Magnetic moments of Mn4Au3AgO12 (Im-3)

The starting structure is that of AgCu3V4O12 (Im-3), with V replaced by Mn, and Cu replaced by Au.

Method
VASP relaxed the atoms and the lattice in PBE+U, with PBE PAW potentials (O, Mn_pv, Ag, Au), a 520 eV cutoff, Gaussian smearing of 0.05 eV, U = 3.9 eV on Mn d and 4×4×4 k-points along the computed cell's own vectors. r2SCAN was run once at that geometry, with no U, from the same starting spins. The spins are collinear and spin–orbit coupling is left out, so no moment has an orbital part. An atom's moment is the part within a sphere round it, so the atoms' moments needn't add up to the cell's. In a test, such moments on V to Ni lay typically 0.2 to 0.4 μB from measured ordered moments. In a test, a search of spin orders like the one below ended with antiparallel spins for three in four known antiferromagnets, and with parallel ones for seven in eight ferromagnets.

Computing times, on virtual CPUs of a shared server
Method | k-points | Work | Runs | Total CPU time
PBE+U (VASP) | 4×4×4 | 1 cell of 20 atoms, relaxed | 5 | 1.8 h
r2SCAN (VASP) | 4×4×4 | 1 cell of 20 atoms, fixed geometry | 1 | 27 min
A total includes any relaxation, mostly from another method's geometry, and further runs for band edges, spin states, other properties or references, whose cells and meshes can differ.

In a metal, r2SCAN tends to overstate moments. The PBE+U formation energy is against the pure elements, each relaxed by the same method but with no U on Mn. It includes the fitted corrections of Wang et al. (2021) that the Materials Project uses: −0.687 eV for each O and −1.668 eV for each Mn. In a test on known compounds, such values lay typically 0.05 eV per atom from measured enthalpies, and over 0.18 in one case of ten. It doesn't show whether the crystal is stable against other compounds.

Results
Property | Method and value
Net spin moment of the 20-atom cell | PBE+U gives 14.21 μB, r2SCAN gives 14.08 μB
Formation energy | PBE+U gives −1.237 eV/atom
Volume | PBE+U gives 11.17 Å³ per atom

In PBE+U the state given has parallel spins, and no gap or one of under 0.1 eV. Its spins started with sizes of 5 μB on Mn. The crystal was first relaxed from a start with parallel spins, and two other patterns of signs were then tried at that geometry. The first state is the one given. The nearest other had antiparallel spins that don't cancel, with a net moment of 7.62 μB for this cell, and lay 147 meV per atom of Mn above it. An order that wasn't tried may lie lower. The relaxation kept the symmetry of the atoms and their starting spins. Any distortions of under 0.02 Å were then averaged out.

Structure
The crystal is cubic, Im-3 (No. 204), with a = 7.645 Å. These and the sites are of the conventional cell, and the computed one has 20 atoms.

Element | Site | Position | Spin moment in PBE+U (μB) | Spin moment in r2SCAN (μB)
O | 24g | 0, 0.3055, 0.1775 | −0.12 | −0.04
Mn | 8c | 1/4, 1/4, 1/4 | 3.90 | 3.56
Ag | 2a | 0, 0, 0 | −0.11 | −0.03
Au | 6b | 0, 0, 1/2 | −0.03 | 0.01